Magnetic moments of Na2CrF5 (C2/c)

The starting structure is that of Li2MnF5 (C2/c), with Mn replaced by Cr, and Li replaced by Na.

VASP relaxed the atoms and the lattice in PBE+U, with PBE PAW potentials (F, Na_pv, Cr_pv), a 520 eV cutoff, Gaussian smearing of 0.05 eV, U = 3.7 eV on Cr d and 5×5×3 k-points along the computed cell's own vectors. r2SCAN was run once at that geometry, with no U, from the same starting spins. Its potential for Cr has the 3p shell in the core. The spins are collinear and spin–orbit coupling is left out, so no moment has an orbital part. An atom's moment is the part within a sphere round it, so the atoms' moments needn't add up to the cell's. In a test, such moments on V to Ni lay typically 0.2 to 0.4 μB from measured ordered moments. In a test, a search of spin orders like the one below ended with antiparallel spins for three in four known antiferromagnets, and with parallel ones for seven in eight ferromagnets.

Computing times, on virtual CPUs of a shared server
Method | k-points | Work | Runs | Total CPU time
PBE+U (VASP) | 5×5×3 | 1 cell of 16 atoms, relaxed | 3 | 48 min
r2SCAN (VASP) | 5×5×3 | 1 cell of 16 atoms, fixed geometry | 1 | 43 min
A total includes any relaxation, mostly from another method's geometry, and further runs for band edges, spin states, other properties or references, whose cells and meshes can differ.

The PBE+U formation energy is against the pure elements, each relaxed by the same method but with no U on Cr. It includes the fitted corrections of Wang et al. (2021) that the Materials Project uses: −0.462 eV for each F and −1.999 eV for each Cr. In a test on known compounds, such values lay typically 0.05 eV per atom from measured enthalpies, and over 0.18 in one case of ten. It doesn't show whether the crystal is stable against other compounds.

Net spin moment of the 16-atom cell: PBE+U gives 6.00 μB, r2SCAN gives 6.00 μB
Formation energy: PBE+U gives −3.074 eV/atom
Volume: PBE+U gives 13.87 Å³ per atom

In PBE+U the state given has parallel spins, and a gap at the computed k-points. Its spins started with sizes of 4 μB on Cr. The crystal was first relaxed from a start with parallel spins, and one other pattern of signs was then tried at that geometry. The first state is the one given. The other had antiparallel spins that cancel, and lay 1 meV per atom of Cr above it. So small a difference leaves the true order open. The relaxation kept the symmetry of the atoms and their starting spins. Any distortions of under 0.02 Å were then averaged out.

The crystal is monoclinic, C2/c (No. 15), with a = 11.672 Å, b = 5.532 Å, c = 7.450 Å, β = 112.7°. These and the sites are of the conventional cell, and the computed one has 16 atoms.

Element | Site | Position | Spin moment in PBE+U (μB) | Spin moment in r2SCAN (μB)
F | 4e | 0, 0.1388, 3/4 | −0.01 | 0.00
F | 8f | 0.0732, 0.3023, 0.4673 | 0.00 | 0.02
F | 8f | 0.1630, 0.1388, 0.1296 | 0.00 | 0.02
Na | 8f | 0.1431, 0.4970, 0.2621 | 0.00 | 0.00
Cr | 4a | 0, 0, 0 | 2.91 | 2.87